Relaxed structures: ZnO

In ZnO, one O atom in 12 was replaced by N, F or S. All runs used one cell of 24 atoms, in which the atoms and the lattice relaxed.

ZnO (Pm-3n), relaxed in vdW-DF3-opt2 (Quantum ESPRESSO):
{"group": "Pm-3n", "cell": {"a": 5.613}, "sites": [["O", "6c", 0, 0.5, 0.25], ["Zn", "6d", 0, 0.25, 0.5]]}

N substituting for O in ZnO (Pm-3n), 1 in 12, spin-polarized, relaxed in r2SCAN (VASP):
{"group": "I-42m", "cell": {"a": 7.96, "c": 11.032}, "sites": [["N", "2a", 0, 0, 0], ["O", "2b", 0, 0, 0.5], ["O", "4e", 0, 0, 0.2458], ["O", "16j", 0.1229, 0.3717, 0.3745], ["Zn", "4c", 0, 0.5, 0], ["Zn", "4d", 0, 0.5, 0.25], ["Zn", "8i", 0.1244, 0.1244, 0.3731], ["Zn", "8i", 0.1275, 0.1275, 0.8818]]}

N substituting for O in ZnO (Pm-3n), 1 in 12, spin-polarized, relaxed in PBEsol (VASP):
{"group": "I-42m", "cell": {"a": 7.95, "c": 11.038}, "sites": [["N", "2a", 0, 0, 0], ["O", "2b", 0, 0, 0.5], ["O", "4e", 0, 0, 0.2469], ["O", "16j", 0.1234, 0.3721, 0.3745], ["Zn", "4c", 0, 0.5, 0], ["Zn", "4d", 0, 0.5, 0.25], ["Zn", "8i", 0.1246, 0.1246, 0.3732], ["Zn", "8i", 0.1266, 0.1266, 0.8827]]}

F substituting for O in ZnO (Pm-3n), 1 in 12, relaxed in r2SCAN (VASP):
{"group": "I-42m", "cell": {"a": 7.978, "c": 11.22}, "sites": [["F", "2a", 0, 0, 0], ["O", "2b", 0, 0, 0.5], ["O", "4e", 0, 0, 0.2501], ["O", "16j", 0.1245, 0.3746, 0.375], ["Zn", "4c", 0, 0.5, 0], ["Zn", "4d", 0, 0.5, 0.25], ["Zn", "8i", 0.1255, 0.1255, 0.3786], ["Zn", "8i", 0.1317, 0.1317, 0.8581]]}

F substituting for O in ZnO (Pm-3n), 1 in 12, relaxed in PBEsol (VASP):
{"group": "I-42m", "cell": {"a": 7.974, "c": 11.224}, "sites": [["F", "2a", 0, 0, 0], ["O", "2b", 0, 0, 0.5], ["O", "4e", 0, 0, 0.2506], ["O", "16j", 0.1246, 0.3747, 0.375], ["Zn", "4c", 0, 0.5, 0], ["Zn", "4d", 0, 0.5, 0.25], ["Zn", "8i", 0.1257, 0.1257, 0.3788], ["Zn", "8i", 0.1315, 0.1315, 0.8575]]}

S substituting for O in ZnO (Pm-3n), 1 in 12, relaxed in r2SCAN (VASP):
{"group": "I-42m", "cell": {"a": 7.946, "c": 11.553}, "sites": [["O", "2b", 0, 0, 0.5], ["O", "4e", 0, 0, 0.2585], ["O", "16j", 0.1174, 0.3722, 0.6271], ["S", "2a", 0, 0, 0], ["Zn", "4c", 0, 0.5, 0], ["Zn", "4d", 0, 0.5, 0.25], ["Zn", "8i", 0.124, 0.124, 0.62], ["Zn", "8i", 0.1337, 0.1337, 0.1454]]}

S substituting for O in ZnO (Pm-3n), 1 in 12, relaxed in PBEsol (VASP):
{"group": "I-42m", "cell": {"a": 7.942, "c": 11.544}, "sites": [["O", "2b", 0, 0, 0.5], ["O", "4e", 0, 0, 0.2577], ["O", "16j", 0.1173, 0.3723, 0.627], ["S", "2a", 0, 0, 0], ["Zn", "4c", 0, 0.5, 0], ["Zn", "4d", 0, 0.5, 0.25], ["Zn", "8i", 0.1238, 0.1238, 0.6205], ["Zn", "8i", 0.1338, 0.1338, 0.1443]]}

S substituting for O in ZnO (Pm-3n), 1 in 12, relaxed in vdW-DF3-opt2 (Quantum ESPRESSO):
{"group": "I-42m", "cell": {"a": 7.971, "c": 11.594}, "sites": [["O", "2b", 0, 0, 0.5], ["O", "4e", 0, 0, 0.2582], ["O", "16j", 0.1174, 0.3723, 0.627], ["S", "2a", 0, 0, 0], ["Zn", "4c", 0, 0.5, 0], ["Zn", "4d", 0, 0.5, 0.25], ["Zn", "8i", 0.124, 0.124, 0.6201], ["Zn", "8i", 0.1337, 0.1337, 0.1451]]}
